Relaxed structures: Ni2AuSn

In Ni2AuSn, every Au atom was replaced by Pd, Ag or In. Each began in the structure of Ni2AuSn, and the atoms and the lattice relaxed within its symmetry.

Ni2AuSn (Cmcm), relaxed in r2SCAN:
{"group": "Cmcm", "cell": {"a": 6.008, "b": 8.895, "c": 4.328}, "sites": [["Au", "4c", 0, 0.372, 0.75], ["Ni", "8g", 0.2263, 0.102, 0.75], ["Sn", "4c", 0, 0.1555, 0.25]]}

Ni2AuSn (Cmcm), relaxed in PBEsol:
{"group": "Cmcm", "cell": {"a": 5.979, "b": 8.852, "c": 4.306}, "sites": [["Au", "4c", 0, 0.3718, 0.75], ["Ni", "8g", 0.2263, 0.1012, 0.75], ["Sn", "4c", 0, 0.1568, 0.25]]}

Ni2PdSn (Cmcm), relaxed in PBEsol:
{"group": "Cmcm", "cell": {"a": 5.447, "b": 9.238, "c": 4.314}, "sites": [["Ni", "8g", 0.2445, 0.4196, 0.25], ["Pd", "4c", 0, 0.3371, 0.75], ["Sn", "4c", 0, 0.1594, 0.25]]}

Ni2AgSn (Cmcm), relaxed in PBEsol:
{"group": "Cmcm", "cell": {"a": 6.137, "b": 8.671, "c": 4.272}, "sites": [["Ag", "4c", 0, 0.3827, 0.75], ["Ni", "8g", 0.2195, 0.1074, 0.75], ["Sn", "4c", 0, 0.1582, 0.25]]}

Ni2InSn (Cmcm), unstable to distortion according to a learned potential, relaxed in PBEsol:
{"group": "Cmcm", "cell": {"a": 6.339, "b": 8.718, "c": 4.395}, "sites": [["In", "4c", 0, 0.386, 0.75], ["Ni", "8g", 0.2213, 0.1197, 0.75], ["Sn", "4c", 0, 0.1408, 0.25]]}

Ni2PdSn (Cmcm), held on the lattice of Ni2AuSn, relaxed in r2SCAN:
{"group": "Cmcm", "cell": {"a": 6.009, "b": 8.894, "c": 4.328}, "sites": [["Ni", "8g", 0.2259, 0.0905, 0.75], ["Pd", "4c", 0, 0.3647, 0.75], ["Sn", "4c", 0, 0.1701, 0.25]]}

Ni2PdSn (Cmcm), held on the lattice of Ni2AuSn, relaxed in PBEsol:
{"group": "Cmcm", "cell": {"a": 5.979, "b": 8.852, "c": 4.306}, "sites": [["Ni", "8g", 0.2268, 0.0905, 0.75], ["Pd", "4c", 0, 0.3645, 0.75], ["Sn", "4c", 0, 0.1701, 0.25]]}
